Monoclinic In7GaAl2P8Sb2 from first principles

This crystal was derived from In4AlP4Sb (R3m; itself made from InP by substitution) by replacing 12.5% of the In by Ga in an ordered pattern.

r2SCAN: meta-GGA DFT (VASP), gave the structure
PBEsol: plane-wave DFT (VASP), relaxed for itself

Computing times, on virtual CPUs of a shared AMD EPYC server
Method | k-points | One run
r2SCAN (VASP) | 5×3×1 | 3.9 min on 6 CPUs
PBEsol (VASP) | 5×3×1 | 8.9 min on 1 CPU
MS0 (VASP) | 5×3×1 | 7.3 min on 2 CPUs
One run is the wall time to compute the 20-atom cell from scratch, at fixed geometry with those k-points, plus any analysis of its bands, orbitals and charges, which differs between methods.

The formation energy's elemental references include orthorhombic P.

The crystal is monoclinic (Pm). Its primitive cell in fractional coordinates:
a, b, c = 4.181, 7.187, 17.299 Å; α, β, γ = 97.8°, 90°, 90°
Al 0.5 0.1015 0.8136
Al 0 0.6076 0.8111
P 0 0.0441 0.1325
P 0.5 0.5458 0.1413
P 0.5 0.9466 0.3345
P 0 0.4432 0.3376
P 0 0.2585 0.7761
P 0.5 0.7576 0.7711
P 0.5 0.1352 0.9513
P 0 0.6644 0.9483
Ga 0 0.9975 0.9937
In 0.5 0.4968 0.993
In 0.5 0.8981 0.1849
In 0 0.3927 0.1881
In 0 0.7957 0.384
In 0.5 0.2949 0.3878
In 0 0.2096 0.6272
In 0.5 0.7109 0.6227
Sb 0 0.8514 0.5489
Sb 0.5 0.3478 0.5523

At 0 K, the machine-learned potential MACE-MPA-0+D3(BJ) finds no imaginary vibration in a supercell of 40 atoms. Its r2SCAN energy of mixing from In4AlP4Sb and Ga4AlP4Sb in the R3m structure is +10 meV/atom.

Property | Method and value
Formation energy (eV/atom) | r2SCAN gives −0.346, PBEsol gives −0.194
Volume per atom (Å³) | r2SCAN gives 25.75, PBEsol gives 25.46

It has no band gap in r2SCAN. The hybrid HSE06 in the program VASP has no result, as it failed a test of convergence. The hybrid ωB97X in the program VASP has no result, as it failed a test of convergence.